Relaxed structures from a DFT study of Cd on Al's site in AlAs (F-43m)

They can include metastable forms and reference structures, such as a clean host or a free molecule. Learned potentials proposed many of the starting structures, and made any amorphous part.

A periodic cell (Al26As27Cd, charge -1), relaxed in r2SCAN:
54
Lattice="-8.5181 0 8.5181 0 8.5181 8.5181 -8.5181 8.5181 0" pbc="T T T"
As -4.259 4.263 4.26
As -7.098 7.098 4.254
As -9.94 9.939 4.255
Al -5.682 5.681 5.684
Al -8.517 8.516 5.672
Al -11.354 11.355 5.682
As -7.097 4.252 7.098
As -9.938 7.098 7.098
As -4.252 7.098 7.1
As -12.783 9.939 7.095
As -7.098 9.938 7.1
As -9.939 12.785 7.098
Cd -8.524 0.044 8.515
Al -8.517 5.67 8.518
Al -11.364 8.517 8.517
Al -5.671 8.516 8.52
Al -14.189 11.361 8.541
Al -8.517 11.365 8.518
Al -11.356 14.195 8.542
As -9.936 4.254 9.939
As -12.782 7.098 9.937
As -7.097 7.098 9.94
As -9.936 9.938 9.937
As -4.252 9.938 9.941
As -12.774 12.779 9.936
As -7.097 12.785 9.939
As -15.531 10.019 10.024
As -10.001 15.551 10.005
Al -11.353 5.681 11.354
Al -14.192 8.534 11.362
Al -8.517 8.517 11.365
Al -17.014 11.361 11.366
Al -11.361 11.356 11.363
Al -5.68 11.355 11.355
Al -14.193 14.189 11.362
Al -8.539 14.195 11.357
Al -11.359 17.01 11.362
As -9.936 7.097 12.783
As -12.777 9.934 12.778
As -7.094 9.94 12.783
As -15.618 12.779 12.78
As -9.935 12.779 12.775
As -12.776 15.617 12.778
Al -11.361 8.534 14.193
Al -14.191 11.357 14.194
Al -8.538 11.362 14.189
Al -17.013 14.195 14.199
Al -11.359 14.188 14.194
Al -14.193 17.01 14.194
As -10.026 10.025 15.527
As -12.778 12.78 15.62
As -15.551 15.552 15.552
Al -11.364 11.362 17.016
Al -14.197 14.195 17.014

A periodic cell (Al26As27Cd, charge +1), relaxed in r2SCAN:
54
Lattice="-8.5181 0 8.5181 0 8.5181 8.5181 -8.5181 8.5181 0" pbc="T T T"
Al -5.661 5.649 0.015
Al -2.833 0.043 2.817
Al -2.848 5.658 2.831
Al -5.672 8.516 2.849
Al -8.505 5.648 2.861
As -9.925 9.932 4.248
As -4.266 4.231 4.254
As -7.099 7.08 4.259
Al -0.028 5.649 5.643
Al -5.704 0.041 5.683
Al -2.85 2.82 5.67
Al -11.359 5.706 5.679
Al -5.688 5.659 5.673
Al -8.512 8.514 5.67
Al -2.867 8.515 5.651
As -7.115 4.245 7.098
As -9.94 7.111 7.097
As -4.274 7.081 7.084
As -12.792 9.93 7.111
As -7.099 9.938 7.085
As -9.949 12.746 7.088
Cd -8.533 0.032 8.501
Al -5.692 2.853 8.531
Al -8.528 5.682 8.509
Al -2.872 5.651 8.489
Al -11.369 8.514 8.524
Al -5.684 8.515 8.499
Al -8.525 11.346 8.513
As -9.938 4.245 9.924
As -12.78 7.08 9.939
As -7.117 7.11 9.921
As -9.954 9.937 9.937
As -4.263 9.935 9.909
As -7.101 12.746 9.937
As -12.801 12.774 9.944
As -15.547 9.97 10.013
As -10.026 15.465 10.016
Al -8.503 2.855 11.348
Al -5.697 5.707 11.339
Al -8.539 8.515 11.352
Al -5.682 11.339 11.356
Al -11.375 11.36 11.355
As -9.954 7.08 12.762
As -12.786 9.927 12.768
As -7.13 9.935 12.773
As -15.608 12.774 12.755
As -9.966 12.775 12.779
As -12.786 15.624 12.768
Al -14.198 11.36 14.181
Al -8.553 11.376 14.189
As -10.034 9.98 15.518
As -15.543 15.464 15.526
As -12.774 12.774 15.591
Al -11.364 11.375 17.006

A periodic cell (Al26As27Cd, charge +1, atomic moments summing to 1.1 μB), relaxed in r2SCAN:
54
Lattice="-8.5181 0 8.5181 0 8.5181 8.5181 -8.5181 8.5181 0" pbc="T T T"
Al -2.851 2.849 0.004
Al -5.652 5.666 0.033
Al -5.676 2.84 2.843
Al -2.836 5.666 2.841
Al -2.86 0.036 2.858
Al -0.016 2.852 2.854
Al -8.485 5.665 2.868
Al -5.641 8.501 2.877
As -4.258 4.255 4.26
As -7.09 7.099 4.276
As -9.933 9.937 4.271
Al -5.663 0.035 5.658
Al -2.841 2.842 5.677
Al -11.345 5.688 5.691
Al -5.678 5.666 5.681
Al -0.033 5.672 5.656
Al -8.512 8.518 5.686
Al -2.866 8.513 5.653
Al -5.681 11.356 5.686
As -7.106 4.255 7.099
As -9.932 7.104 7.104
As -4.274 7.103 7.091
As -12.767 9.937 7.102
As -7.099 9.943 7.1
As -9.937 12.771 7.098
Cd -8.526 0.058 8.509
Al -5.668 2.85 8.497
Al -8.519 5.678 8.518
Al -2.86 5.673 8.481
Al -11.35 8.518 8.522
Al -5.684 8.52 8.515
Al -8.516 11.359 8.52
As -9.935 4.254 9.932
As -12.759 7.099 9.946
As -7.107 7.106 9.929
As -9.937 9.943 9.936
As -4.266 9.94 9.932
As -12.779 12.779 9.949
As -7.095 12.771 9.94
As -10.031 15.507 10.046
As -15.496 10.008 10.062
Al -5.694 5.692 11.342
Al -8.522 8.52 11.351
Al -11.35 11.356 11.354
As -9.945 7.103 12.763
As -7.105 9.941 12.769
As -12.775 9.954 12.778
As -15.605 12.78 12.778
As -9.947 12.781 12.776
As -12.778 15.6 12.777
Al -8.519 11.369 14.182
As -10.045 10.009 15.505
As -15.511 15.508 15.522
As -12.775 12.779 15.607

A periodic cell (Al26As27Cd, atomic moments summing to 0.6 μB), relaxed in r2SCAN:
54
Lattice="-8.5181 0 8.5181 0 8.5181 8.5181 -8.5181 8.5181 0" pbc="T T T"
Al -5.655 5.659 0.008
Al -2.83 0.021 2.835
Al -5.669 2.83 2.838
Al -8.503 5.659 2.856
As -4.254 4.252 4.256
As -7.087 7.094 4.258
As -9.919 9.939 4.253
Al -5.679 0.024 5.68
Al -11.346 5.685 5.683
Al -5.677 5.67 5.679
Al -0.005 5.66 5.657
Al -8.506 8.514 5.674
Al -11.354 11.348 5.672
As -7.097 4.251 7.098
As -9.93 7.107 7.101
As -4.255 7.094 7.09
As -12.776 9.941 7.106
As -7.091 9.939 7.094
As -9.936 12.764 7.092
Cd -8.517 0.049 8.51
Al -8.513 5.676 8.515
Al -2.851 5.661 8.507
Al -11.357 8.516 8.523
Al -5.671 8.514 8.509
Al -14.189 11.371 8.537
Al -8.514 11.353 8.516
As -9.927 4.25 9.931
As -12.771 7.094 9.942
As -7.099 7.106 9.931
As -9.937 9.94 9.938
As -4.249 9.939 9.923
As -12.775 12.78 9.942
As -7.089 12.764 9.938
As -15.528 10.001 10.021
As -10.006 15.5 10.014
Al -5.68 5.687 11.349
Al -11.349 5.669 11.35
Al -14.18 8.527 11.367
Al -8.52 8.516 11.358
Al -17.007 11.372 11.36
Al -11.358 11.357 11.361
As -9.94 7.094 12.772
As -12.773 9.935 12.774
As -7.104 9.942 12.775
As -15.602 12.78 12.773
As -9.941 12.781 12.776
As -12.773 15.616 12.777
Al -11.365 8.528 14.181
Al -14.187 11.356 14.19
Al -8.536 11.372 14.188
As -10.021 10.007 15.523
As -15.534 15.498 15.536
As -12.77 12.78 15.606
Al -11.356 11.371 17.012

A periodic cell (Al63As64Cd, charge -1), relaxed in r2SCAN:
128
Lattice="-11.3574 0 11.3574 0 11.3574 11.3574 -11.3574 11.3574 0" pbc="T T T"
As -4.259 4.26 4.259
As -7.099 7.101 4.258
As -9.939 9.938 4.251
As -12.779 12.779 4.251
Al -5.679 5.68 5.679
Al -8.523 8.524 5.675
Al -11.358 11.358 5.667
Al -14.192 14.193 5.675
As -7.099 4.26 7.099
As -9.937 7.097 7.095
As -4.258 7.101 7.099
As -12.776 9.94 7.097
As -7.095 9.939 7.095
As -15.619 12.779 7.096
As -9.94 12.776 7.097
As -12.777 15.621 7.096
Al -8.523 5.675 8.523
Al -11.358 8.515 8.515
Al -5.675 8.524 8.523
Al -14.2 11.356 8.516
Al -8.515 11.358 8.515
Al -17.039 14.193 8.523
Al -11.356 14.2 8.515
Al -14.191 17.04 8.524
As -9.936 4.252 9.937
As -12.776 7.098 9.939
As -7.095 7.097 9.937
As -15.618 9.94 9.939
As -9.937 9.938 9.937
As -4.251 9.938 9.939
As -18.464 12.779 9.936
As -12.778 12.779 9.937
As -7.097 12.776 9.94
As -15.619 15.621 9.938
As -9.939 15.619 9.939
As -12.778 18.466 9.938
Cd -11.361 0.019 11.356
Al -11.357 5.667 11.357
Al -14.2 8.515 11.357
Al -8.515 8.515 11.359
Al -17.048 11.358 11.356
Al -11.357 11.357 11.357
Al -5.667 11.357 11.359
Al -19.865 14.207 11.381
Al -14.2 14.2 11.359
Al -8.515 14.2 11.357
Al -17.036 17.037 11.365
Al -11.358 17.048 11.357
Al -14.203 19.869 11.383
As -12.778 4.253 12.778
As -15.62 7.097 12.778
As -9.939 7.098 12.776
As -18.464 9.938 12.776
As -12.778 9.938 12.778
As -7.097 9.94 12.776
As -15.618 12.776 12.775
As -9.937 12.779 12.778
As -4.251 12.779 12.779
As -18.441 15.633 12.778
As -12.776 15.619 12.776
As -7.096 15.622 12.777
As -15.63 18.444 12.778
As -9.938 18.465 12.777
As -21.213 12.86 12.86
As -12.852 21.222 12.852
Al -14.192 5.675 14.192
Al -17.04 8.524 14.192
Al -11.356 8.515 14.2
Al -19.867 11.379 14.205
Al -14.2 11.358 14.2
Al -8.515 11.356 14.2
Al -22.692 14.207 14.208
Al -17.038 14.198 14.199
Al -11.358 14.2 14.2
Al -5.675 14.193 14.192
Al -19.874 17.034 14.199
Al -14.198 17.038 14.199
Al -8.523 17.041 14.191
Al -17.034 19.873 14.199
Al -11.382 19.869 14.203
Al -14.205 22.689 14.206
As -12.778 7.097 15.62
As -15.62 9.939 15.62
As -9.939 9.94 15.618
As -18.443 12.779 15.63
As -12.775 12.776 15.618
As -7.096 12.779 15.619
As -21.294 15.632 15.631
As -15.615 15.616 15.616
As -9.938 15.621 15.619
As -12.778 18.444 15.629
As -18.456 18.457 15.617
As -15.631 21.296 15.631
Al -14.192 8.524 17.04
Al -17.036 11.367 17.036
Al -11.356 11.357 17.048
Al -19.874 14.198 17.034
Al -14.198 14.198 17.038
Al -8.523 14.193 17.039
Al -22.707 17.037 17.037
Al -17.036 17.034 17.037
Al -11.365 17.038 17.035
Al -19.874 19.873 17.038
Al -14.199 19.873 17.034
Al -17.036 22.71 17.036
As -15.63 12.779 18.442
As -12.778 15.633 18.441
As -21.295 18.444 18.443
As -18.442 21.296 18.442
As -12.777 9.938 18.463
As -9.935 12.779 18.463
As -18.457 15.616 18.457
As -15.616 18.457 18.456
Al -14.206 11.379 19.866
Al -17.034 14.198 19.874
Al -11.38 14.207 19.865
Al -19.874 17.038 19.874
Al -14.198 17.034 19.874
Al -22.69 19.869 19.869
Al -17.038 19.873 19.874
Al -19.867 22.689 19.868
As -12.862 12.862 21.211
As -21.222 21.223 21.221
As -15.631 15.633 21.294
As -18.443 18.445 21.295
Al -14.208 14.208 22.692
Al -17.037 17.038 22.707
Al -19.87 19.869 22.69

A periodic cell (Al63As64Cd, atomic moments summing to 0.6 μB), relaxed in r2SCAN:
128
Lattice="-11.3574 0 11.3574 0 11.3574 11.3574 -11.3574 11.3574 0" pbc="T T T"
Al -5.676 5.678 0
Al -8.498 8.497 0.004
Al -2.832 0.012 2.833
Al -5.673 2.837 2.834
Al -8.514 5.67 2.843
Al -5.678 8.517 2.84
Al -11.353 8.495 2.861
As -4.256 4.256 4.257
As -7.097 7.094 4.26
As -9.931 9.936 4.258
As -12.764 12.781 4.253
Al -5.678 0.016 5.678
Al -8.522 2.838 5.682
Al -11.357 5.678 5.681
Al -5.678 5.675 5.678
Al 0 5.678 5.676
Al -14.19 8.523 5.682
Al -8.517 8.517 5.679
Al -2.84 8.517 5.678
Al -11.351 11.356 5.674
Al -14.191 14.194 5.674
As -7.1 4.256 7.1
As -9.936 7.096 7.098
As -4.259 7.094 7.097
As -12.772 9.942 7.099
As -7.094 9.935 7.095
As -15.614 12.778 7.1
As -9.934 12.778 7.097
As -12.775 15.614 7.094
Al -8.524 0.013 8.524
Al -14.197 5.686 8.517
Al -8.521 5.676 8.522
Al -17.033 8.524 8.524
Al -11.354 8.517 8.517
Al -5.678 8.517 8.517
Al -0.002 8.496 8.496
Al -14.194 11.357 8.52
Al -8.513 11.356 8.514
Al -17.04 14.195 8.523
Al -11.355 14.196 8.515
Al -14.199 17.027 8.515
As -9.939 4.255 9.94
As -12.775 7.103 9.939
As -7.098 7.096 9.936
As -15.615 9.942 9.942
As -9.936 9.94 9.937
As -4.257 9.936 9.931
As -18.462 12.781 9.949
As -12.776 12.78 9.938
As -7.096 12.778 9.935
As -15.62 15.614 9.939
As -9.935 15.616 9.936
As -12.781 18.445 9.933
Cd -11.359 0.037 11.355
Al -11.356 5.678 11.357
Al -5.68 5.678 11.357
Al -14.197 8.517 11.359
Al -8.516 8.518 11.355
Al -2.858 8.497 11.353
Al -17.041 11.356 11.363
Al -11.357 11.357 11.357
Al -5.673 11.356 11.352
Al -19.866 14.219 11.383
Al -14.199 14.196 11.359
Al -8.514 14.196 11.356
Al -11.357 17.035 11.357
As -12.774 4.255 12.775
As -15.616 7.096 12.778
As -9.938 7.103 12.776
As -18.457 9.936 12.783
As -12.778 9.94 12.778
As -7.099 9.942 12.773
As -15.618 12.778 12.779
As -9.938 12.78 12.777
As -4.252 12.781 12.765
As -18.441 15.635 12.784
As -12.779 15.617 12.779
As -7.093 15.614 12.776
As -15.633 18.441 12.78
As -9.933 18.445 12.781
As -21.211 12.848 12.862
As -12.85 21.18 12.853
Al -14.192 5.676 14.193
Al -8.516 5.687 14.198
Al -11.359 8.518 14.197
Al -5.68 8.524 14.191
Al -19.858 11.375 14.215
Al -14.2 11.357 14.201
Al -8.519 11.357 14.195
Al -22.688 14.22 14.207
Al -17.037 14.199 14.201
Al -11.358 14.197 14.2
Al -14.198 17.037 14.199
As -12.777 7.096 15.616
As -15.619 9.935 15.619
As -9.941 9.942 15.615
As -18.439 12.779 15.633
As -12.779 12.778 15.618
As -7.1 12.779 15.614
As -21.287 15.636 15.631
As -15.618 15.619 15.619
As -9.938 15.615 15.62
As -12.78 18.441 15.633
As -18.454 18.465 15.617
As -15.619 21.296 15.62
Al -8.523 8.524 17.034
Al -17.036 11.362 17.036
Al -11.362 11.356 17.04
Al -19.871 14.199 17.035
Al -14.2 14.199 17.038
Al -17.035 17.044 17.036
As -15.633 12.779 18.439
As -12.783 15.636 18.441
As -21.291 18.44 18.438
As -12.782 9.936 18.456
As -9.949 12.782 18.461
As -18.453 15.619 18.454
As -15.616 18.464 18.456
As -18.452 21.296 18.452
Al -14.214 11.374 19.856
Al -17.034 14.199 19.872
Al -11.383 14.22 19.864
Al -19.873 17.037 19.874
As -12.862 12.85 21.207
As -21.221 21.18 21.219
As -15.63 15.635 21.288
As -18.439 18.441 21.291
Al -14.205 14.219 22.689

A periodic cell (Al26As27Cd, charge -1), relaxed in HSE06:
54
Lattice="-8.5181 0 8.5181 0 8.5181 8.5181 -8.5181 8.5181 0" pbc="T T T"
As -9.941 9.94 4.248
As -4.257 4.26 4.258
As -7.1 7.098 4.252
Al -5.681 5.682 5.683
Al -8.52 8.518 5.671
Al -11.352 11.353 5.684
As -7.096 4.252 7.098
As -9.938 7.097 7.097
As -4.25 7.097 7.102
As -12.787 9.94 7.096
As -7.096 9.94 7.098
As -9.937 12.789 7.099
Cd -8.523 0.045 8.514
Al -8.518 5.667 8.52
Al -11.364 8.517 8.516
Al -5.669 8.518 8.521
Al -14.193 11.358 8.544
Al -8.518 11.364 8.519
Al -11.352 14.198 8.546
As -9.94 4.25 9.941
As -12.784 7.099 9.935
As -7.095 7.097 9.939
As -9.939 9.94 9.94
As -4.247 9.94 9.943
As -12.775 12.779 9.932
As -7.097 12.789 9.937
As -15.54 10.008 10.015
As -9.987 15.563 9.991
Al -11.352 5.683 11.354
Al -14.194 8.534 11.36
Al -8.516 8.517 11.366
Al -17.01 11.358 11.362
Al -11.363 11.36 11.365
Al -5.683 11.353 11.354
Al -14.191 14.186 11.363
Al -8.542 14.198 11.354
Al -11.355 17.004 11.358
As -9.934 7.098 12.786
As -12.776 9.931 12.777
As -7.094 9.938 12.787
As -15.622 12.779 12.78
As -9.93 12.78 12.776
As -12.777 15.621 12.778
Al -11.36 8.534 14.195
Al -14.188 11.359 14.191
Al -8.54 11.359 14.193
Al -17.009 14.198 14.201
Al -11.361 14.186 14.193
Al -14.197 17.004 14.199
As -10.017 10.014 15.534
As -12.779 12.78 15.624
As -15.566 15.564 15.565
Al -11.361 11.359 17.012
Al -14.201 14.199 17.011

A periodic cell (Al26As27Cd, net moment 1 μB), relaxed in HSE06:
54
Lattice="-8.5181 0 8.5181 0 8.5181 8.5181 -8.5181 8.5181 0" pbc="T T T"
Al -5.661 5.662 0.029
Al -2.834 0.009 2.837
Al -5.668 2.834 2.837
Al -2.831 5.665 2.832
Al -8.516 5.66 2.863
As -4.257 4.26 4.259
As -7.091 7.097 4.257
As -9.926 9.936 4.254
Al -5.683 0.047 5.685
Al -2.836 2.834 5.671
Al -11.357 5.688 5.694
Al -5.681 5.675 5.684
Al -0.026 5.662 5.662
Al -8.51 8.51 5.677
Al -5.68 11.359 5.682
As -7.098 4.255 7.101
As -9.937 7.112 7.108
As -4.254 7.097 7.093
As -7.1 9.939 7.101
As -12.776 9.954 7.109
As -9.944 12.772 7.1
Cd -8.557 0.084 8.549
Al -8.514 5.678 8.515
Al -2.86 5.66 8.52
Al -11.363 8.52 8.527
Al -5.676 8.51 8.511
Al -14.187 11.38 8.543
Al -8.518 11.357 8.52
As -9.928 4.25 9.93
As -12.773 7.099 9.948
As -7.106 7.112 9.938
As -9.942 9.946 9.943
As -4.253 9.935 9.926
As -7.098 12.771 9.946
As -15.521 10.006 10.017
As -12.782 12.789 9.952
As -9.997 15.506 10.002
Al -5.691 5.689 11.359
Al -14.183 8.529 11.373
Al -8.525 8.521 11.364
Al -17.012 11.365 11.362
Al -11.365 11.361 11.367
As -9.947 7.099 12.773
As -12.781 9.943 12.782
As -7.107 9.954 12.776
As -15.616 12.784 12.78
As -9.95 12.789 12.783
As -12.783 15.622 12.785
Al -11.371 8.528 14.183
Al -8.539 11.381 14.187
As -10.019 10.013 15.515
As -15.544 15.517 15.544
As -12.78 12.784 15.617
Al -11.36 11.366 17.015

A periodic cell (Al26As27Cd, charge +1), relaxed in HSE06:
54
Lattice="-8.5181 0 8.5181 0 8.5181 8.5181 -8.5181 8.5181 0" pbc="T T T"
Al -5.656 5.65 0.026
Al -2.831 0.056 2.816
Al -2.845 5.659 2.83
Al -5.675 8.518 2.845
Al -8.494 5.649 2.867
As -4.267 4.24 4.252
As -7.095 7.088 4.262
As -9.921 9.938 4.251
Al -0.04 5.647 5.636
Al -5.705 0.055 5.687
Al -2.853 2.825 5.667
Al -11.353 5.699 5.684
Al -5.689 5.659 5.675
Al -8.514 8.511 5.673
As -7.117 4.247 7.096
As -9.938 7.107 7.1
As -4.275 7.09 7.079
As -12.788 9.937 7.115
As -7.099 9.937 7.083
As -9.947 12.745 7.09
Cd -8.532 0.042 8.503
Al -5.697 2.854 8.529
Al -2.88 5.649 8.477
Al -8.527 5.677 8.511
Al -11.366 8.511 8.523
Al -5.687 8.512 8.498
Al -8.526 11.338 8.511
As -9.941 4.247 9.922
As -12.777 7.088 9.942
As -7.116 7.11 9.921
As -9.955 9.937 9.937
As -4.268 9.937 9.907
As -7.105 12.746 9.932
As -12.797 12.769 9.943
As -15.555 9.967 10.006
As -10.028 15.454 10.015
Al -8.505 2.856 11.343
Al -5.701 5.699 11.335
Al -8.541 8.512 11.349
Al -5.682 11.342 11.356
Al -11.374 11.354 11.359
As -9.959 7.089 12.761
As -12.788 9.922 12.768
As -7.131 9.937 12.768
As -15.61 12.77 12.759
As -9.961 12.774 12.777
As -12.787 15.618 12.768
Al -11.381 8.521 14.174
Al -14.195 11.354 14.182
Al -8.55 11.372 14.192
As -10.024 9.975 15.527
As -15.545 15.454 15.524
As -12.776 12.774 15.596
Al -11.361 11.37 17.008

A periodic cell (Al26As27Cd, charge -1), relaxed in DD-RSH-CAM:
54
Lattice="-8.5181 0 8.5181 0 8.5181 8.5181 -8.5181 8.5181 0" pbc="T T T"
As -4.259 4.263 4.26
As -7.098 7.098 4.254
As -9.94 9.939 4.255
Al -5.682 5.681 5.684
Al -8.517 8.516 5.672
Al -11.354 11.355 5.682
As -7.097 4.252 7.098
As -9.938 7.098 7.098
As -4.252 7.098 7.1
As -12.783 9.939 7.095
As -7.098 9.938 7.1
As -9.939 12.785 7.098
Cd -8.524 0.044 8.515
Al -8.517 5.67 8.518
Al -11.364 8.517 8.517
Al -5.671 8.516 8.52
Al -14.189 11.361 8.541
Al -8.517 11.365 8.518
Al -11.356 14.195 8.542
As -9.936 4.254 9.939
As -12.782 7.098 9.937
As -7.097 7.098 9.94
As -9.936 9.938 9.937
As -4.252 9.938 9.941
As -12.774 12.779 9.936
As -7.097 12.785 9.939
As -15.531 10.019 10.024
As -10.001 15.551 10.005
Al -11.353 5.681 11.354
Al -14.192 8.534 11.362
Al -8.517 8.517 11.365
Al -17.014 11.361 11.366
Al -11.361 11.356 11.363
Al -5.68 11.355 11.355
Al -14.193 14.189 11.362
Al -8.539 14.195 11.357
Al -11.359 17.01 11.362
As -9.936 7.097 12.783
As -12.777 9.934 12.778
As -7.094 9.94 12.783
As -15.618 12.779 12.78
As -9.935 12.779 12.775
As -12.776 15.617 12.778
Al -11.361 8.534 14.193
Al -14.191 11.357 14.194
Al -8.538 11.362 14.189
Al -17.013 14.195 14.199
Al -11.359 14.188 14.194
Al -14.193 17.01 14.194
As -10.026 10.025 15.527
As -12.778 12.78 15.62
As -15.551 15.552 15.552
Al -11.364 11.362 17.016
Al -14.197 14.195 17.014

A periodic cell (Al26As27Cd, net moment 1 μB), relaxed in DD-RSH-CAM:
54
Lattice="-8.5181 0 8.5181 0 8.5181 8.5181 -8.5181 8.5181 0" pbc="T T T"
Al -5.66 5.662 0.029
Al -2.835 0.01 2.838
Al -5.668 2.834 2.837
Al -8.516 5.66 2.864
As -4.258 4.26 4.259
As -7.091 7.097 4.257
As -9.925 9.936 4.255
Al -5.683 0.047 5.685
Al -2.836 2.834 5.671
Al -11.357 5.689 5.693
Al -5.681 5.675 5.684
Al -0.025 5.662 5.661
Al -8.51 8.51 5.678
Al -5.68 11.359 5.682
As -7.098 4.254 7.101
As -9.937 7.112 7.108
As -4.254 7.097 7.093
As -7.1 9.939 7.101
As -12.776 9.954 7.109
As -9.944 12.772 7.1
Cd -8.552 0.079 8.543
Al -8.514 5.678 8.515
Al -2.861 5.66 8.52
Al -11.363 8.521 8.527
Al -5.676 8.51 8.511
Al -14.187 11.379 8.544
Al -8.518 11.357 8.52
As -9.927 4.251 9.93
As -12.773 7.1 9.948
As -7.107 7.112 9.938
As -9.942 9.947 9.943
As -4.253 9.935 9.926
As -7.098 12.772 9.945
As -15.518 10.009 10.022
As -12.783 12.789 9.952
As -10.003 15.502 10.008
Al -11.349 5.665 11.35
Al -5.691 5.69 11.36
Al -14.182 8.529 11.374
Al -8.525 8.521 11.364
Al -17.012 11.366 11.363
Al -11.365 11.361 11.368
As -9.947 7.099 12.773
As -12.781 9.943 12.782
As -7.107 9.954 12.776
As -15.616 12.783 12.78
As -9.95 12.789 12.784
As -12.783 15.623 12.784
Al -11.372 8.528 14.182
Al -8.539 11.38 14.187
As -10.024 10.017 15.512
As -15.539 15.512 15.539
As -12.779 12.784 15.618
Al -11.361 11.367 17.015

A periodic cell (Al26As27Cd, charge +1), relaxed in DD-RSH-CAM:
54
Lattice="-8.5181 0 8.5181 0 8.5181 8.5181 -8.5181 8.5181 0" pbc="T T T"
Al -5.655 5.649 0.026
Al -2.833 0.056 2.818
Al -2.845 5.659 2.83
Al -5.674 8.518 2.846
Al -8.494 5.648 2.868
As -4.267 4.24 4.252
As -7.095 7.088 4.262
As -9.921 9.938 4.252
Al -0.04 5.646 5.635
Al -5.702 0.055 5.685
Al -2.853 2.824 5.667
Al -11.354 5.7 5.684
Al -5.689 5.659 5.675
Al -8.514 8.511 5.672
As -7.117 4.246 7.096
As -9.938 7.108 7.1
As -4.275 7.089 7.078
As -12.787 9.937 7.115
As -7.1 9.937 7.083
As -9.948 12.745 7.09
Cd -8.532 0.036 8.503
Al -5.695 2.855 8.529
Al -2.881 5.648 8.477
Al -8.527 5.677 8.511
Al -11.367 8.511 8.523
Al -5.686 8.512 8.498
Al -8.526 11.338 8.511
As -9.941 4.246 9.922
As -12.777 7.088 9.942
As -7.116 7.111 9.921
As -9.955 9.937 9.936
As -4.268 9.938 9.907
As -7.105 12.746 9.933
As -12.797 12.77 9.944
As -15.55 9.972 10.011
As -10.037 15.448 10.024
Al -8.505 2.857 11.345
Al -5.701 5.7 11.335
Al -8.541 8.512 11.35
Al -5.682 11.342 11.356
Al -11.374 11.354 11.359
As -9.959 7.089 12.761
As -12.788 9.923 12.768
As -7.131 9.937 12.768
As -15.609 12.771 12.759
As -9.962 12.775 12.778
As -12.787 15.618 12.768
Al -11.382 8.521 14.172
Al -14.195 11.355 14.182
Al -8.551 11.373 14.19
As -10.029 9.981 15.522
As -15.535 15.448 15.516
As -12.776 12.774 15.595
Al -11.363 11.372 17.008
